Computed properties of MnFe5 (P6/mmm)

MnFe5 was derived from Fe (P6/mmm) by replacing 16.7% of the Fe by Mn in an ordered pattern.

Method
PBEsol: plane-wave DFT (VASP), gave the structure
HSE06: hybrid DFT (our DFT code), relaxed for itself
PET-OMat-S: machine-learned potential, relaxed for itself

Computing times, on virtual CPUs of a shared AMD EPYC server
Method | k-points | One run
PBEsol (VASP) | 12×12×8 | not given
r2SCAN (GPAW) | 12×12×8 | 2.9 min on 4 CPUs
MGGAC (VASP) | 12×12×8 | not given
HSE06 (our DFT code) | 10×10×7 | not given
RPA@PBEsol (VASP) | n/a | not given
PET-OMat-S | n/a | under 1 s on 1 CPU
One run is the wall time to compute the 6-atom cell from scratch, at fixed geometry with those k-points, plus any analysis of its bands, orbitals and charges, which differs between methods. The RPA's time for a cell covers about twenty starts of its program, on the primitive cell and several k-meshes, which count as one run.

The properties listed below are for a state with no moment on Fe or Mn. The formation energy's elemental references include antiferromagnetic fcc Mn. HSE06 tends to make a metal's bands too wide and its moments too large, so a GGA is often nearer to measurement. The density of states is a broadened average over interpolated bands, and can be 20% or more from the value at the Fermi level itself.

Properties
Formation energy (eV/atom): PBEsol gives 0.115, PET-OMat-S gives 0.158
Volume per atom (Å³): PBEsol gives 10.04, HSE06 gives 9.85, PET-OMat-S gives 10.77
Bulk modulus (GPa): HSE06 gives 332, PET-OMat-S gives 90
Density of states within 0.4 eV of E_F (states/eV per atom): PBEsol gives 1.51, HSE06 gives 0.88
Shear modulus (GPa): HSE06 gives 176, PET-OMat-S gives 85
Debye temperature from elasticity (K): HSE06 gives 670, PET-OMat-S gives 466

It has no band gap in PBEsol, and the states at the Fermi level are mainly Fe d. It has none in HSE06 either. The force field MEAM disagrees on the volume per atom, giving 12.04 Å³.

Stability
At 0 K, HSE06 finds no imaginary vibration at the zone centre. In PBEsol it is unstable against its elements. The RPA's numerical error is about 5 meV per atom in a crystal with a clear gap and 15 in one without (40 in a magnetic metal), or at times three times that, so it doesn't resolve smaller differences. Its formation energies count from magnetic elements whose own energies can be 0.1 to 0.2 eV per atom off. In RPA@PBEsol (VASP), at the PBEsol geometry and so with some strain energy, this crystal's formation energy from the elements is 0.338 eV/atom.

Structure
Hexagonal, P6/mmm (No. 191), with a = 3.809 Å, c = 4.792 Å
Mn 1a (0, 0, 0)
Fe 1b (0, 0, 1/2), 4h (1/3, 2/3, 0.251)